LaIn2NC2 (P-3m1)

This crystal was modelled from LaSc2NO2 (P-3m1) by replacing O by C, then replacing Sc by In.

Method
We optimised the atoms and lattice with plane-wave PBEsol in our DFT code, keeping the symmetry. For comparison we relaxed it with the hybrid HSE06 (our DFT code), the machine-learned potential MACE-MPA-0 and r2SCAN (our DFT code).

Computing times, on virtual CPUs of a shared AMD EPYC server
Method | k-points | One run
PBEsol (our DFT code) | 13×13×5 | 31 s on 1 CPU
r2SCAN (our DFT code) | 13×13×5 | 24 s on 1 CPU
HSE06 (our DFT code) | 11×11×4 | 72 s on 16 CPUs
RPA@r2SCAN (VASP) | n/a | not given
MACE-MPA-0 | n/a | under 1 s on 1 CPU
One run is the wall time to compute the 6-atom cell from scratch, at fixed geometry with those k-points, plus any analysis of its bands, orbitals and charges, which differs between methods. The RPA's time for a cell covers about twenty starts of its program, on the primitive cell and several k-meshes, which count as one run.

A machine-learned potential finds that this structure, once disturbed, distorts and gains at least 429 meV per atom. The formation energy's elemental references include diamond-cubic C. HSE06 tends to make a metal's bands too wide and its moments too large, so a GGA is often nearer to measurement. The density of states is a broadened average over interpolated bands, and can be 20% or more from the value at the Fermi level itself.

Structure
{"space_group": "P-3m1 (No. 164)", "abc_angstrom": [3.574, 3.574, 8.065], "angles": [90, 90, 120], "sites": [["N", "1b", 0, 0, 0.5], ["C", "2d", 0.6667, 0.3333, 0.1894], ["In", "2d", 0.3333, 0.6667, 0.3357], ["La", "1a", 0, 0, 0]]}

Properties
Property | PBEsol | HSE06 | MACE-MPA-0 | r2SCAN
Formation energy (eV/atom) | 0.686 | 0.846 | 0.646 | 0.599
Volume per atom (Å³) | 14.87 | 15.09 | 15.53 | 15.22
Bulk modulus (GPa) | n/a | n/a | 99 | 128
Density of states at E_F (states/eV per atom) | 0.80 | 0.68 | n/a | 0.82
Shear modulus (GPa) | n/a | n/a | 39 | 31
Debye temperature from elasticity (K) | n/a | n/a | 309 | 280
Highest phonon at Γ (cm⁻¹) | 456 | n/a | 408 | 469

It has no band gap in PBEsol. It has none in HSE06 either.

Stability
At 0 K, PBEsol finds it unstable, with imaginary vibration at the zone centre (down to 193i cm⁻¹). In PBEsol it is unstable against its elements. The RPA's numerical error is about 5 meV per atom in a crystal with a clear gap and 15 in one without, or at times three times that, so it doesn't resolve smaller differences. In RPA@r2SCAN (VASP), at the PBEsol geometry and so with some strain energy, this crystal's formation energy from the elements is 0.657 eV/atom.